Triclinic Ag2VAsO6 from first principles

The starting structure is Materials Project mp-1188566.

VASP relaxed the atoms and the lattice in PBE+U, with PBE PAW potentials (O, V_pv, As, Ag), a 520 eV cutoff, Gaussian smearing of 0.05 eV, U = 3.25 eV on V d and 4×4×4 k-points along the computed cell's own vectors. r2SCAN was run once at that geometry, with no U, from the same starting spins. The spins are collinear and spin–orbit coupling is left out, so no moment has an orbital part. An atom's moment is the part within a sphere round it, so the atoms' moments needn't add up to the cell's.

Computing times, on virtual CPUs of a shared server
Method | k-points | Work | Runs | Total CPU time
PBE+U (VASP) | 4×4×4 | 1 cell of 20 atoms, relaxed | 4 | 1.9 h
r2SCAN (VASP) | 4×4×4 | 1 cell of 20 atoms, fixed geometry | 1 | 73 min
A total includes any relaxation, mostly from another method's geometry, and further runs for band edges, spin states, other properties or references, whose cells and meshes can differ.

The PBE+U formation energy is against the pure elements, each relaxed by the same method but with no U on V. It includes the fitted corrections of Wang et al. (2021) that the Materials Project uses: −0.687 eV for each O and −1.700 eV for each V. In a test on known compounds, such values lay typically 0.05 eV per atom from measured enthalpies, and over 0.18 in one case of ten. It doesn't show whether the crystal is stable against other compounds.

The crystal is triclinic, P-1 (No. 2), with a = 6.503 Å, b = 6.523 Å, c = 7.383 Å, α = 116.1°, β = 90.8°, γ = 91.6°. These and the sites are of the conventional cell, and the computed one has 20 atoms.

Element | Site | Position | Spin moment in PBE+U (μB) | Spin moment in r2SCAN (μB)
O | 2i | 0.3912, 0.1145, 0.7078 | 0.00 | 0.00
O | 2i | 0.1828, 0.2810, 0.0744 | 0.00 | 0.00
O | 2i | 0.0091, 0.3324, 0.7390 | 0.00 | 0.00
O | 2i | 0.9942, 0.0886, 0.2777 | 0.00 | 0.00
O | 2i | 0.1977, 0.5007, 0.4912 | 0.00 | 0.00
O | 2i | 0.7327, 0.2836, 0.1078 | 0.00 | 0.00
V | 2i | 0.0728, 0.6187, 0.7254 | 0.00 | 0.00
As | 2i | 0.1521, 0.1642, 0.8141 | 0.00 | 0.00
Ag | 2i | 0.3809, 0.0771, 0.1962 | 0.00 | 0.00
Ag | 2i | 0.4242, 0.6635, 0.3835 | 0.00 | 0.00

Net spin moment of the 20-atom cell: PBE+U gives 0.00 μB, r2SCAN gives 0.00 μB
Formation energy: PBE+U gives −1.508 eV/atom
Volume: PBE+U gives 14.05 Å³ per atom

In PBE+U the state given has no atom with a moment of 0.1 μB or more, and a gap at the computed k-points. Its spins started with sizes of 3 μB on V. The crystal was first relaxed from a start with parallel spins, and one other pattern of signs was then tried at that geometry. That ended with much the same moments as the first. An order that wasn't tried may lie lower. The relaxation kept the symmetry of the atoms and their starting spins. Any distortions of under 0.02 Å were then averaged out.